Relaxed structures: In4Al4P3As5

One point defect at a time was put into In4Al4P3As5: As-on-Al antisite (next to 1 As and 3 P); In-on-Al antisite (next to 4 As); As-on-P antisite (next to 3 Al and 1 In). The perfect cell has 32 atoms. Its lattice was held, and the atoms relaxed.

In4Al4P3As5 (Cm), relaxed in HSE06:
{"group": "Cm", "cell": {"a": 13.605, "b": 4.1, "c": 14.261, "beta": 100.1}, "sites": [["Al", "2a", 0.0516, 0.5, 0.0772], ["Al", "2a", 0.0689, 0, 0.8533], ["Al", "2a", 0.3118, 0.5, 0.9634], ["Al", "2a", 0.3136, 0.5, 0.471], ["As", "2a", 0.2354, 0.5, 0.1075], ["As", "2a", 0.2564, 0, 0.3821], ["As", "2a", 0.259, 0.5, 0.6253], ["As", "2a", 0.4946, 0.5, 0.5017], ["As", "2a", 0.499, 0, 0.2331], ["In", "2a", 0.0616, 0, 0.3397], ["In", "2a", 0.0643, 0.5, 0.6052], ["In", "2a", 0.3042, 0, 0.2114], ["In", "2a", 0.3234, 0, 0.7309], ["P", "2a", 0.0148, 0.5, 0.7703], ["P", "2a", 0.2493, 0, 0.8842], ["P", "2a", 0.4926, 0.5, 0.9938]]}

In4Al4P3As5 (Cm), relaxed in PBEsol:
{"group": "Cm", "cell": {"a": 13.571, "b": 4.093, "c": 14.215, "beta": 100.15}, "sites": [["Al", "2a", 0.0513, 0.5, 0.0768], ["Al", "2a", 0.069, 0, 0.8533], ["Al", "2a", 0.3119, 0.5, 0.9632], ["Al", "2a", 0.3136, 0.5, 0.4709], ["As", "2a", 0.2352, 0.5, 0.1073], ["As", "2a", 0.2563, 0, 0.3821], ["As", "2a", 0.2591, 0.5, 0.6255], ["As", "2a", 0.4948, 0.5, 0.5018], ["As", "2a", 0.4988, 0, 0.233], ["In", "2a", 0.0615, 0, 0.3397], ["In", "2a", 0.0644, 0.5, 0.6055], ["In", "2a", 0.3039, 0, 0.2113], ["In", "2a", 0.3236, 0, 0.7311], ["P", "2a", 0.0149, 0.5, 0.7705], ["P", "2a", 0.2494, 0, 0.8843], ["P", "2a", 0.4925, 0.5, 0.9936]]}

A neutral As-on-Al antisite (next to 1 As and 3 P) in In4Al4P3As5 (Cm), 32-atom cell, relaxed in HSE06:
32
Lattice="-6.8022 2.0501 0.0065 0 8.2004 0 -4.3154 -2.0501 -14.0359" pbc="T T T"
Al -10.583 6.134 -12.954
Al -10.566 2.069 -12.918
As -8.152 2.073 -12.498
As -8.17 6.125 -12.484
In -7.48 0.018 -11.069
In -7.421 4.079 -11.033
As -4.892 0.001 -10.753
As -4.836 4.1 -10.746
In -4.303 2.039 -9.248
In -4.306 6.161 -9.249
As -8.562 4.096 -8.664
As -8.565 8.204 -8.675
Al -8.02 2.047 -7.41
Al -8.028 6.154 -7.428
As -5.637 2.048 -6.986
As -5.648 6.153 -6.994
In -4.969 4.105 -5.539
In -4.974 8.195 -5.528
As -2.376 -0.011 -5.262
As -2.372 4.113 -5.285
In -1.78 2.06 -3.811
In -1.759 6.143 -3.777
P -6.097 4.096 -3.248
P -6.058 8.204 -3.208
Al -5.525 2.075 -2.064
Al -5.566 6.125 -2.073
P -3.185 2.164 -1.684
P -3.213 6.037 -1.671
As -2.474 8.198 -0.561
Al -2.488 4.101 -0.504
P -0.098 4.094 -0.08
P -6.708 2.058 -0.01

A neutral As-on-Al antisite (next to 1 As and 3 P) in In4Al4P3As5 (Cm), 32-atom cell, relaxed in PBEsol:
32
Lattice="-6.7854 2.0465 0.0089 0 8.1858 0 -4.2997 -2.0465 -13.9872" pbc="T T T"
Al -10.547 2.065 -12.881
Al -10.57 6.122 -12.912
As -8.136 2.066 -12.462
As -8.168 6.116 -12.426
In -7.469 0.018 -11.027
In -7.416 4.071 -10.992
As -4.885 -0.001 -10.72
As -4.834 4.093 -10.71
In -4.295 2.035 -9.219
In -4.295 6.15 -9.219
As -8.544 4.087 -8.628
As -8.544 8.192 -8.64
Al -7.999 2.044 -7.38
Al -8.007 6.143 -7.402
As -5.617 2.045 -6.959
As -5.629 6.14 -6.968
In -4.945 4.098 -5.517
In -4.953 8.18 -5.508
As -2.356 4.106 -5.259
As -2.362 -0.011 -5.237
In -1.758 2.055 -3.793
In -1.74 6.134 -3.759
P -6.063 4.09 -3.231
P -6.03 8.189 -3.195
Al -5.5 2.068 -2.063
Al -5.537 6.119 -2.063
P -3.162 2.154 -1.675
P -3.188 6.033 -1.66
Al -2.474 4.092 -0.504
As -2.467 8.186 -0.549
P -0.097 4.086 -0.085
P -6.716 2.054 -0.027

A neutral As-on-Al antisite (next to 1 As and 3 P) in In4Al4P3As5 (Cm), 32-atom cell, relaxed in r2SCAN:
32
Lattice="-6.8022 2.0496 0.0055 0 8.1985 0 -4.3174 -2.0496 -14.0446" pbc="T T T"
Al -10.592 6.133 -12.959
Al -10.568 2.068 -12.928
As -8.156 2.071 -12.509
As -8.186 6.124 -12.48
In -7.485 0.018 -11.071
In -7.432 4.077 -11.034
As -4.894 0 -10.765
As -4.845 4.099 -10.756
In -4.307 2.039 -9.256
In -4.307 6.159 -9.257
As -8.566 4.094 -8.662
As -8.567 8.204 -8.675
Al -8.022 2.046 -7.414
Al -8.029 6.153 -7.436
As -5.641 2.048 -6.993
As -5.651 6.151 -7.002
In -4.965 4.105 -5.546
In -4.972 8.193 -5.535
As -2.373 -0.011 -5.269
As -2.367 4.113 -5.294
In -1.775 2.059 -3.816
In -1.756 6.142 -3.782
P -6.09 4.096 -3.249
P -6.052 8.202 -3.211
Al -5.521 2.074 -2.071
Al -5.562 6.125 -2.074
P -3.182 2.17 -1.689
P -3.211 6.03 -1.674
As -2.478 8.197 -0.553
Al -2.485 4.099 -0.501
P -0.097 4.093 -0.08
P -6.705 2.057 -0.017

A neutral In-on-Al antisite (next to 4 As) in In4Al4P3As5 (Cm), 32-atom cell, relaxed in HSE06:
32
Lattice="-6.8022 2.0501 0.0065 0 8.2004 0 -4.3154 -2.0501 -14.0359" pbc="T T T"
Al -10.621 6.155 -12.968
Al -10.622 2.046 -12.946
As -8.199 6.16 -12.574
As -8.203 2.041 -12.519
In -7.508 -0.02 -11.098
In -7.516 4.12 -11.128
As -4.918 -0.003 -10.764
As -4.938 4.103 -10.799
In -4.32 2.068 -9.306
In -4.361 6.132 -9.282
As -8.589 4.2 -8.757
As -8.623 8.102 -8.744
In -8.019 2.05 -7.422
Al -8.015 6.153 -7.42
As -5.485 2.046 -6.964
As -5.633 6.152 -6.985
In -4.911 4.12 -5.519
In -4.944 8.178 -5.498
As -2.318 4.113 -5.251
As -2.379 -0.012 -5.118
In -1.727 2.077 -3.746
In -1.718 6.123 -3.72
P -6.021 4.105 -3.215
P -6.025 8.195 -3.186
Al -5.498 2.058 -2.048
Al -5.497 6.143 -2.037
P -3.127 2.065 -1.611
P -3.128 6.136 -1.595
Al -2.478 4.096 -0.489
Al -2.473 8.205 -0.534
P -0.097 0.006 -0.097
P -0.095 4.094 -0.082

A neutral In-on-Al antisite (next to 4 As) in In4Al4P3As5 (Cm), 32-atom cell, relaxed in PBEsol:
32
Lattice="-6.7854 2.0465 0.0089 0 8.1858 0 -4.2997 -2.0465 -13.9872" pbc="T T T"
Al -10.595 2.042 -12.903
Al -10.594 6.144 -12.925
As -8.182 2.036 -12.477
As -8.176 6.151 -12.535
In -7.489 -0.02 -11.059
In -7.498 4.114 -11.093
As -4.925 4.095 -10.762
As -4.906 -0.004 -10.726
In -4.308 2.064 -9.275
In -4.351 6.121 -9.248
As -8.564 4.192 -8.726
As -8.601 8.089 -8.712
In -7.994 2.046 -7.395
Al -7.994 6.142 -7.392
As -5.615 6.141 -6.956
As -5.464 2.042 -6.936
In -4.897 4.114 -5.494
In -4.929 8.163 -5.472
As -2.309 4.107 -5.229
As -2.368 -0.013 -5.098
In -1.719 2.074 -3.731
In -1.708 6.112 -3.702
P -6.005 4.098 -3.199
P -6.006 8.181 -3.168
Al -5.481 2.055 -2.04
Al -5.48 6.131 -2.027
P -3.117 2.062 -1.604
P -3.119 6.124 -1.586
Al -2.469 4.088 -0.488
Al -2.464 8.19 -0.538
P -0.098 0.006 -0.099
P -0.096 4.087 -0.083

A neutral In-on-Al antisite (next to 4 As) in In4Al4P3As5 (Cm), 32-atom cell, relaxed in r2SCAN:
32
Lattice="-6.8022 2.0496 0.0055 0 8.1985 0 -4.3174 -2.0496 -14.0446" pbc="T T T"
Al -10.623 2.045 -12.953
Al -10.623 6.153 -12.975
As -8.202 6.159 -12.585
As -8.207 2.04 -12.528
In -7.511 -0.02 -11.104
In -7.519 4.12 -11.135
As -4.919 -0.003 -10.773
As -4.939 4.102 -10.809
In -4.322 2.067 -9.313
In -4.363 6.131 -9.288
As -8.59 4.202 -8.763
As -8.624 8.098 -8.749
In -8.02 2.05 -7.429
Al -8.016 6.151 -7.427
As -5.484 2.046 -6.97
As -5.637 6.15 -6.991
In -4.91 4.12 -5.524
In -4.944 8.176 -5.502
As -2.316 4.113 -5.259
As -2.378 -0.013 -5.122
In -1.728 2.078 -3.75
In -1.718 6.121 -3.722
P -6.02 4.105 -3.216
P -6.023 8.193 -3.186
Al -5.499 2.057 -2.05
Al -5.498 6.141 -2.038
P -3.128 2.065 -1.611
P -3.129 6.134 -1.594
Al -2.479 4.095 -0.487
Al -2.474 8.203 -0.533
P -0.098 0.006 -0.096
P -0.096 4.093 -0.081

A neutral As-on-P antisite (next to 3 Al and 1 In) in In4Al4P3As5 (Cm), 32-atom cell, relaxed in HSE06:
32
Lattice="-6.8022 2.0501 0.0065 0 8.2004 0 -4.3154 -2.0501 -14.0359" pbc="T T T"
Al -10.589 2.048 -12.931
Al -10.602 6.152 -12.942
As -8.173 2.039 -12.498
As -8.179 6.162 -12.51
In -7.492 4.105 -11.072
In -7.505 -0.004 -11.036
As -4.906 -0.002 -10.757
As -4.9 4.102 -10.761
In -4.318 2.049 -9.268
In -4.318 6.151 -9.263
As -8.576 4.102 -8.683
As -8.583 8.199 -8.65
Al -8.019 2.06 -7.432
Al -8.025 6.14 -7.424
As -5.637 2.052 -6.996
As -5.642 6.148 -6.994
In -4.951 4.101 -5.542
In -4.948 8.199 -5.549
As -2.353 0.012 -5.285
As -2.352 4.089 -5.272
In -1.746 2.044 -3.783
In -1.719 6.157 -3.835
P -6.048 4.092 -3.229
P -6.035 8.209 -3.234
Al -5.509 2.051 -2.054
Al -5.566 6.149 -2.069
P -3.127 2.05 -1.626
As -3.127 6.15 -1.624
Al -2.458 4.054 -0.476
Al -2.452 8.247 -0.482
P -0.071 0.009 -0.075
P -0.083 4.092 -0.068

A neutral As-on-P antisite (next to 3 Al and 1 In) in In4Al4P3As5 (Cm), 32-atom cell, relaxed in PBEsol:
32
Lattice="-6.7854 2.0465 0.0089 0 8.1858 0 -4.2997 -2.0465 -13.9872" pbc="T T T"
Al -10.56 2.044 -12.888
Al -10.574 6.141 -12.899
As -8.15 2.035 -12.455
As -8.156 6.152 -12.469
In -7.487 -0.005 -10.995
In -7.472 4.098 -11.035
As -4.894 -0.002 -10.72
As -4.885 4.095 -10.723
In -4.306 2.045 -9.235
In -4.306 6.14 -9.23
As -8.551 4.095 -8.655
As -8.559 8.184 -8.616
Al -7.996 2.058 -7.406
Al -8.004 6.128 -7.397
As -5.617 2.049 -6.969
As -5.623 6.137 -6.966
In -4.935 4.094 -5.517
In -4.933 8.184 -5.525
As -2.345 0.013 -5.264
As -2.343 4.081 -5.249
In -1.737 2.039 -3.766
In -1.71 6.147 -3.818
P -6.03 4.084 -3.213
P -6.017 8.195 -3.219
Al -5.551 6.139 -2.062
Al -5.492 2.048 -2.046
P -3.119 2.047 -1.62
As -3.119 6.139 -1.615
Al -2.449 4.045 -0.477
Al -2.442 8.233 -0.483
P -0.071 0.009 -0.076
P -0.084 4.084 -0.068

A neutral As-on-P antisite (next to 3 Al and 1 In) in In4Al4P3As5 (Cm), 32-atom cell, relaxed in r2SCAN:
32
Lattice="-6.8022 2.0496 0.0055 0 8.1985 0 -4.3174 -2.0496 -14.0446" pbc="T T T"
Al -10.591 2.048 -12.939
Al -10.604 6.151 -12.949
As -8.177 2.039 -12.508
As -8.183 6.16 -12.521
In -7.495 4.104 -11.078
In -7.508 -0.004 -11.042
As -4.907 -0.002 -10.767
As -4.901 4.101 -10.77
In -4.319 2.049 -9.274
In -4.319 6.149 -9.269
As -8.576 4.101 -8.686
As -8.582 8.197 -8.653
Al -8.019 2.06 -7.439
Al -8.026 6.139 -7.431
As -5.64 2.052 -7.003
As -5.645 6.147 -7
In -4.948 8.197 -5.554
In -4.95 4.1 -5.547
As -2.352 0.012 -5.293
As -2.351 4.088 -5.279
In -1.747 2.043 -3.786
In -1.72 6.156 -3.837
P -6.046 4.091 -3.229
P -6.033 8.207 -3.234
Al -5.509 2.051 -2.055
Al -5.565 6.148 -2.071
P -3.129 2.05 -1.625
As -3.128 6.148 -1.623
Al -2.459 4.054 -0.476
Al -2.453 8.243 -0.482
P -0.072 0.008 -0.075
P -0.084 4.091 -0.068
